Relaxed structures: MnGa4

In MnGa4, one Mn atom in 6 was replaced by Ru, Pd or W. All runs used one cell of 30 atoms, in which the atoms and the lattice relaxed.

Ru substituting for Mn in MnGa4 (R-3m), 1 in 6, spin-polarized, relaxed in PBEsol:
{"group": "P-3m1", "cell": {"a": 7.842, "c": 9.606}, "sites": [["Ga", "2c", 0, 0, 0.2556], ["Ga", "2d", "1/3", "2/3", 0.4178], ["Ga", "2d", "1/3", "2/3", 0.9167], ["Ga", "6i", 0.0001, 0.5001, 0.7476], ["Ga", "6i", 0.1671, 0.3341, 0.5822], ["Ga", "6i", 0.1701, 0.3402, 0.0863], ["Mn", "1b", 0, 0, 0.5], ["Mn", "2d", "1/3", "2/3", 0.1684], ["Mn", "2d", "1/3", "2/3", 0.6675], ["Ru", "1a", 0, 0, 0]]}

Ru substituting for Mn in MnGa4 (R-3m), 1 in 6, spin-polarized, relaxed in r2SCAN:
{"group": "P-3m1", "cell": {"a": 7.909, "c": 9.684}, "sites": [["Ga", "2c", 0, 0, 0.255], ["Ga", "2d", "1/3", "2/3", 0.4178], ["Ga", "2d", "1/3", "2/3", 0.9177], ["Ga", "6i", 0.0007, 0.5003, 0.2518], ["Ga", "6i", 0.1668, 0.3336, 0.5824], ["Ga", "6i", 0.1696, 0.3392, 0.0862], ["Mn", "1b", 0, 0, 0.5], ["Mn", "2d", "1/3", "2/3", 0.1682], ["Mn", "2d", "1/3", "2/3", 0.6682], ["Ru", "1a", 0, 0, 0]]}

Pd substituting for Mn in MnGa4 (R-3m), 1 in 6, spin-polarized, relaxed in PBEsol:
{"group": "P-3m1", "cell": {"a": 7.856, "c": 9.609}, "sites": [["Ga", "2c", 0, 0, 0.2564], ["Ga", "2d", "1/3", "2/3", 0.4167], ["Ga", "2d", "1/3", "2/3", 0.9148], ["Ga", "6i", 0.003, 0.5015, 0.7519], ["Ga", "6i", 0.1669, 0.3338, 0.5843], ["Ga", "6i", 0.172, 0.344, 0.0826], ["Mn", "1b", 0, 0, 0.5], ["Mn", "2d", "1/3", "2/3", 0.1699], ["Mn", "2d", "1/3", "2/3", 0.6637], ["Pd", "1a", 0, 0, 0]]}

Pd substituting for Mn in MnGa4 (R-3m), 1 in 6, spin-polarized, relaxed in r2SCAN (doubtful):
{"group": "P-3m1", "cell": {"a": 7.955, "c": 9.706}, "sites": [["Ga", "2c", 0, 0, 0.2559], ["Ga", "2d", "1/3", "2/3", 0.4181], ["Ga", "2d", "1/3", "2/3", 0.9186], ["Ga", "6i", 0.0014, 0.5007, 0.7522], ["Ga", "6i", 0.1661, 0.3322, 0.5852], ["Ga", "6i", 0.1713, 0.3427, 0.0843], ["Mn", "1b", 0, 0, 0.5], ["Mn", "2d", "1/3", "2/3", 0.171], ["Mn", "2d", "1/3", "2/3", 0.6682], ["Pd", "1a", 0, 0, 0]]}

W substituting for Mn in MnGa4 (R-3m), 1 in 6, spin-polarized, relaxed in PBEsol:
{"group": "P-3m1", "cell": {"a": 7.875, "c": 9.644}, "sites": [["Ga", "2c", 0, 0, 0.2574], ["Ga", "2d", "1/3", "2/3", 0.4189], ["Ga", "2d", "1/3", "2/3", 0.9179], ["Ga", "6i", 0, 0.5, 0.2541], ["Ga", "6i", 0.1671, 0.3341, 0.5811], ["Ga", "6i", 0.1716, 0.3432, 0.0873], ["Mn", "1b", 0, 0, 0.5], ["Mn", "2d", "1/3", "2/3", 0.1716], ["Mn", "2d", "1/3", "2/3", 0.668], ["W", "1a", 0, 0, 0]]}

W substituting for Mn in MnGa4 (R-3m), 1 in 6, spin-polarized, relaxed in r2SCAN:
{"group": "P-3m1", "cell": {"a": 7.946, "c": 9.715}, "sites": [["Ga", "2c", 0, 0, 0.2568], ["Ga", "2d", "1/3", "2/3", 0.4184], ["Ga", "2d", "1/3", "2/3", 0.918], ["Ga", "6i", 0.0008, 0.5004, 0.2542], ["Ga", "6i", 0.1671, 0.3343, 0.5803], ["Ga", "6i", 0.1713, 0.3425, 0.0866], ["Mn", "1b", 0, 0, 0.5], ["Mn", "2d", "1/3", "2/3", 0.1711], ["Mn", "2d", "1/3", "2/3", 0.6683], ["W", "1a", 0, 0, 0]]}
